Relaxed structures: SrAuBi

In SrAuBi, a fraction x of the Bi atoms was replaced by Sb. Every composition used one cell of 12 atoms with 4 of these sites, and the atoms and the lattice relaxed.

Sr4Au4Bi3Sb (P-43m), relaxed in PBEsol:
{"group": "P-43m", "cell": {"a": 7.022}, "sites": [["Au", "4e", 0.2539, 0.2539, 0.7461], ["Bi", "3d", 0, 0, 0.5], ["Sb", "1b", 0.5, 0.5, 0.5], ["Sr", "1a", 0, 0, 0], ["Sr", "3c", 0, 0.5, 0.5]]}

Sr4Au4Bi3Sb (P-43m), relaxed in HSE06:
{"group": "P-43m", "cell": {"a": 7.098}, "sites": [["Au", "4e", 0.2539, 0.2539, 0.7461], ["Bi", "3d", 0, 0, 0.5], ["Sb", "1b", 0.5, 0.5, 0.5], ["Sr", "1a", 0, 0, 0], ["Sr", "3c", 0, 0.5, 0.5]]}

Sr2Au2BiSb (P-4m2), relaxed in r2SCAN:
{"group": "P-4m2", "cell": {"a": 5.001, "c": 7.075}, "sites": [["Au", "2g", 0, 0.5, 0.2568], ["Bi", "1b", 0.5, 0.5, 0], ["Sb", "1d", 0, 0, 0.5], ["Sr", "1a", 0, 0, 0], ["Sr", "1c", 0.5, 0.5, 0.5]]}

Sr2Au2BiSb (P-4m2), relaxed in PBEsol:
{"group": "P-4m2", "cell": {"a": 4.943, "c": 6.993}, "sites": [["Au", "2g", 0, 0.5, 0.2572], ["Bi", "1b", 0.5, 0.5, 0], ["Sb", "1d", 0, 0, 0.5], ["Sr", "1a", 0, 0, 0], ["Sr", "1c", 0.5, 0.5, 0.5]]}

Sr2Au2BiSb (P-4m2), relaxed in HSE06:
{"group": "P-4m2", "cell": {"a": 4.997, "c": 7.069}, "sites": [["Au", "2g", 0, 0.5, 0.2569], ["Bi", "1b", 0.5, 0.5, 0], ["Sb", "1d", 0, 0, 0.5], ["Sr", "1a", 0, 0, 0], ["Sr", "1c", 0.5, 0.5, 0.5]]}

Sr4Au4BiSb3 (P-43m), relaxed in PBEsol:
{"group": "P-43m", "cell": {"a": 6.961}, "sites": [["Au", "4e", 0.2533, 0.2533, 0.2533], ["Bi", "1a", 0, 0, 0], ["Sb", "3c", 0, 0.5, 0.5], ["Sr", "1b", 0.5, 0.5, 0.5], ["Sr", "3d", 0, 0, 0.5]]}

Sr4Au4BiSb3 (P-43m), relaxed in HSE06:
{"group": "P-43m", "cell": {"a": 7.036}, "sites": [["Au", "4e", 0.2531, 0.2531, 0.2531], ["Bi", "1a", 0, 0, 0], ["Sb", "3c", 0, 0.5, 0.5], ["Sr", "1b", 0.5, 0.5, 0.5], ["Sr", "3d", 0, 0, 0.5]]}

SrAuSb (F-43m), relaxed in r2SCAN:
{"group": "F-43m", "cell": {"a": 7.014}, "sites": [["Au", "4d", 0.25, 0.25, 0.75], ["Sb", "4b", 0, 0, 0.5], ["Sr", "4a", 0, 0, 0]]}

SrAuSb (F-43m), relaxed in PBEsol:
{"group": "F-43m", "cell": {"a": 6.93}, "sites": [["Au", "4d", 0.25, 0.25, 0.75], ["Sb", "4b", 0, 0, 0.5], ["Sr", "4a", 0, 0, 0]]}

SrAuSb (F-43m), relaxed in HSE06:
{"group": "F-43m", "cell": {"a": 7.006}, "sites": [["Au", "4d", 0.25, 0.25, 0.75], ["Sb", "4b", 0, 0, 0.5], ["Sr", "4a", 0, 0, 0]]}
